Relaxed structures: CuTe2Cl

In a sheet of CuTe2Cl, a fraction x of the Cl atoms was replaced by Br. Every composition used one cell of 8 atoms with 2 of these sites, and the atoms and the in-plane lattice relaxed.

A sheet of CuTe2Cl, relaxed in PBE (Quantum ESPRESSO):
8
Lattice="5.2601 0 0 0 8.1689 0 0 0 15.7828" pbc="T T F"
Cl 2.057 1.404 6.509
Te 4.238 4.206 6.724
Te 5.137 6.772 6.724
Cu 3.372 0.063 7.891
Cu 0.742 2.745 7.891
Te 2.506 4.206 9.058
Te 1.608 6.772 9.058
Cl 4.687 1.404 9.274

A sheet of Cu2Te4BrCl, relaxed in PBE (Quantum ESPRESSO) (doubtful):
8
Lattice="5.2618 0.0261 0 0.0416 8.218 0 0 0 15.9373" pbc="T T F"
Cl 2.065 1.423 6.551
Te 4.273 4.257 6.794
Te 5.16 6.833 6.794
Cu 3.327 0.055 7.938
Cu 0.803 2.79 7.938
Te 2.555 4.25 9.126
Te 1.616 6.814 9.126
Br 4.696 1.436 9.484

A sheet of CuTe2Br, relaxed in PBE (Quantum ESPRESSO) (doubtful):
8
Lattice="5.2885 0 0 0 8.2753 0 0 0 15.9698" pbc="T T F"
Br 2.068 1.423 6.445
Te 4.252 4.273 6.824
Te 5.172 6.847 6.824
Cu 3.39 0.013 7.985
Cu 0.746 2.832 7.985
Te 2.528 4.273 9.146
Te 1.608 6.847 9.146
Br 4.712 1.423 9.525
